Crystal record: BaGe2O3 (Imma)

This crystal was modelled from BaSn2O3 (Imma) by replacing Sn by Ge.

We optimised the atoms and lattice with plane-wave HSE06 in our DFT code, keeping the symmetry. For comparison we relaxed it with r2SCAN (our DFT code) and the machine-learned potential SevenNet-l3i5.

Computing times, on virtual CPUs of a shared AMD EPYC server
Method | k-points | One run
HSE06 (our DFT code) | 5×5×5 | 54 s on 4 CPUs
r2SCAN (our DFT code) | 5×5×5 | 50 s on 1 CPU
LAK (VASP) | 5×5×5 | not given
DSH (our DFT code) | 3×3×3 | 63 s on 1 CPU
SevenNet-l3i5 | n/a | under 1 s on 1 CPU
One run is the wall time to compute the 12-atom cell from scratch, at fixed geometry with those k-points, plus any analysis of its bands, orbitals and charges, which differs between methods. One run of DSH (our DFT code) leaves out the run for its permittivity.

The crystal is orthorhombic (Imma). Its primitive cell in extended XYZ format, in Å:
12
Lattice="-3.1372 3.9318 4.543 3.1372 -3.9318 4.543 3.1372 3.9318 -4.543" pbc="T T T"
O 3.137 1.966 -1.72
O 0 1.966 6.263
O 1.873 3.932 0
O 1.264 0 4.543
O 4.401 0 0
O 1.873 0 0
Ge 3.137 -0.136 1.406
Ge 0 4.068 3.137
Ge 0 0.136 5.949
Ge 3.137 3.796 -1.406
Ba 0 5.898 0.023
Ba 3.137 -1.966 4.52

Ba has 5 O at 2.72 to 2.80 Å; Ge has 3 O at 1.86 to 1.90 Å.

Property | Method and value
Band gap (eV) | HSE06 gives 2.09, r2SCAN gives 1.57
Formation energy (eV/atom) | HSE06 gives −1.843, r2SCAN gives −1.956, SevenNet-l3i5 gives −1.857
Volume per atom (Å³) | HSE06 gives 18.68, r2SCAN gives 18.66, SevenNet-l3i5 gives 19.51
Bulk modulus (GPa) | SevenNet-l3i5 gives 34
Harmonic-mean electron mass (m_e) | r2SCAN gives 0.399
Harmonic-mean hole mass (m_e) | r2SCAN gives 0.50

In HSE06 the gap is indirect. HLE16 in the program VASP disagrees on the harmonic-mean hole mass, giving 0.79 m_e. The hybrid DSH in our DFT code disagrees on the band gap, giving 2.73 eV.

At 0 K, PBEsol in our DFT code finds it unstable, with imaginary vibration at the zone centre (down to 76i cm⁻¹).